NpS2 (P4/nmm)

This crystal was modelled from NpTe2 (P4/nmm) by replacing Te by S.

PBEsol: plane-wave DFT (VASP), gave the structure
HSE06: hybrid DFT (our DFT code), at the PBEsol geometry

Computing times, on virtual CPUs of a shared AMD EPYC server
Method | k-points | One run
PBEsol (VASP) | 10×10×5 | not given
r2SCAN+SOC (VASP) | 10×10×5 | not given
r2SCAN (our DFT code) | 10×10×5 | 1.9 min on 1 CPU
mBEEF (VASP) | 10×10×5 | not given
HISS (our DFT code) | 6×6×3 | 3.3 min on 4 CPUs
HSE06 (our DFT code) | 8×8×4 | 4.1 min on 8 CPUs
One run is the wall time to compute the 6-atom cell from scratch, at fixed geometry with those k-points, plus any analysis of its bands, orbitals and charges, which differs between methods.

The formation energy's elemental references include the S8 molecule. In compounds of U, Np and Pu the orbital moment opposes the spin and is usually the larger, so a spin moment doesn't compare with a measured moment. Several 5f metals to which DFT gives moments, such as δ-Pu and UAl2, really have no magnetic order. Spin-orbit coupling is strong in a 5f shell, and a method leaves it out unless its name or settings say otherwise. Spin-orbit coupling splits 5f bands by about 1 eV, so the gaps, masses and densities of states of a method without it are rough. PBEsol: Without a Hubbard U, the 5f levels lie too near the Fermi level, and PBEsol's volumes for magnetic 5f compounds are typically 4 to 5% below the measured ones. HSE06: A partly filled 5f shell can settle in one of several states, which need not be the lowest, nor the same in every cell. HSE06 tends to make a metal's bands too wide and its moments too large, so a GGA is often nearer to measurement. The density of states is a broadened average over interpolated bands, and can be 20% or more from the value at the Fermi level itself. Bulk NpS2 was computed with parallel spins. At its relaxed geometry under PBEsol, one antiparallel start ends about 125 meV per magnetic atom higher, and no other order was tried.

Method | Formation energy (eV/atom) | Spin moment per atom (μB) | Volume per atom (Å³) | Density of states at E_F (states/eV per atom)
PBEsol | −1.189 | 1.17 | 18.37 | 1.87
HSE06 | n/a | 1.26 | n/a | 0.26

It has no band gap in PBEsol, and the states at the Fermi level are mainly Np f. It has none in HSE06 either. r2SCAN in our DFT code disagrees on the formation energy, giving −1.777 eV/atom.

At 0 K, the machine-learned potential MACE-MPA-0 finds no imaginary vibration in a supercell of 24 atoms.

The crystal is tetragonal (P4/nmm). Its primitive cell in extended XYZ format, in Å:
6
Lattice="3.8529 0 0 0 3.8529 0 0 0 7.4242" pbc="T T T"
S 0 1.926 2.663
S 1.926 0 4.761
S 0 0 0
S 1.926 1.926 0
Np 0 1.926 5.427
Np 1.926 0 1.997